Crystal record: Nb3Cr5C4 (P4mm)

The starting structure is that of Ta3Cr5N4 (P4mm), with Ta replaced by Nb and N replaced by C.

PBEsol: plane-wave DFT (GPAW), gave the structure

Computing times, on virtual CPUs of a shared Intel Xeon server
Method | k-points | One run
PBEsol (GPAW) | 11×11×3 | 8.1 min on 8 CPUs
One run is the wall time to compute the 12-atom cell from scratch, at fixed geometry with those k-points, plus any analysis of its bands, orbitals and charges, which differs between methods.

The formation energy's elemental references include diamond-cubic C. The density of states is a broadened average over interpolated bands, and can be 20% or more from the value at the Fermi level itself. The spins were started parallel.

Tetragonal, P4mm (No. 99), with a = 3.062 Å, c = 14.060 Å
C 1a (0, 0, 0.0160), 1a (0, 0, 0.5083), 1b (1/2, 1/2, 0.1640), 1b (1/2, 1/2, 0.6632)
Cr 1a (0, 0, 0.3694), 1a (0, 0, 0.8769), 1b (1/2, 1/2, 0.2946), 1b (1/2, 1/2, 0.8024), 1a (0, 0, 0.1590)
Nb 1a (0, 0, 0.6644), 1b (1/2, 1/2, 0.5075), 1b (1/2, 1/2, 0.0145)

In PBEsol an antiparallel order lies 4 meV per Cr atom lower.

Method | Formation energy (eV/atom) | Spin moment per atom (μB) | Volume per atom (Å³) | Density of states within 0.4 eV of E_F (states/eV per atom)
PBEsol | −0.280 | 0.16 | 10.99 | 0.60

It has no band gap in PBEsol, and the states at the Fermi level are mainly Cr d. r2SCAN in the program VASP has no result, as it doesn't keep this magnetic order. OFR2 in the program VASP has no result, as it doesn't keep this magnetic order.